Relaxed structures: Mn2AsSb

The amount of Bi in Mn2AsSb was varied, by putting it in place of one Sb atom in cells of 36, 24 and 16 atoms. In each cell the atoms and the lattice relaxed.

Mn2AsSb (P-6m2), spin-polarized, relaxed in PBEsol:
{"group": "P-6m2", "cell": {"a": 3.732, "c": 5.577}, "sites": [["As", "1f", "2/3", "1/3", 0.5], ["Mn", "2g", 0, 0, 0.2718], ["Sb", "1c", "1/3", "2/3", 0]]}

Bi substituting for Sb in Mn2AsSb (P-6m2), 11.1% Bi, spin-polarized, relaxed in PBEsol:
{"group": "R3m", "cell": {"a": 11.207, "c": 16.83}, "sites": [["As", "9b", 0.1099, 0.2197, 0.6143], ["As", "9b", 0.1105, 0.221, 0.2753], ["As", "9b", 0.1109, 0.2218, 0.9436], ["Bi", "3a", 0, 0, 0.7787], ["Mn", "9b", 0.2179, 0.4358, 0.537], ["Mn", "9b", 0.218, 0.436, 0.3533], ["Mn", "9b", 0.2181, 0.1091, 0.5358], ["Mn", "9b", 0.2218, 0.4437, 0.8673], ["Mn", "9b", 0.2219, 0.1109, 0.0211], ["Mn", "9b", 0.2221, 0.4443, 0.0188], ["Sb", "3a", 0, 0, 0.1111], ["Sb", "3a", 0, 0, 0.4423], ["Sb", "18c", 0.0025, 0.3342, 0.1113]]}

Bi substituting for Sb in Mn2AsSb (P-6m2), 16.7% Bi, spin-polarized, relaxed in PBEsol:
{"group": "P-62m", "cell": {"a": 6.479, "c": 11.232}, "sites": [["As", "6i", 0, 0.3304, 0.2522], ["Bi", "1a", 0, 0, 0], ["Mn", "6i", 0, 0.6571, 0.1391], ["Mn", "6i", 0, 0.6661, 0.365], ["Sb", "1b", 0, 0, 0.5], ["Sb", "2c", "1/3", "2/3", 0], ["Sb", "2d", "1/3", "2/3", 0.5]]}

Bi substituting for Sb in Mn2AsSb (P-6m2), 25% Bi, spin-polarized, relaxed in PBEsol:
{"group": "Fmm2", "cell": {"a": 7.479, "b": 11.314, "c": 12.941}, "sites": [["As", "8b", 0.25, 0.25, 0.4165], ["As", "8c", 0, 0.2396, 0.6672], ["Bi", "4a", 0, 0, 0.834], ["Mn", "8c", 0, 0.1335, 0.4979], ["Mn", "8c", 0, 0.1417, 0.0066], ["Mn", "16e", 0.2362, 0.1385, 0.2477], ["Sb", "4a", 0, 0, 0.3331], ["Sb", "8d", 0.2478, 0, 0.083]]}
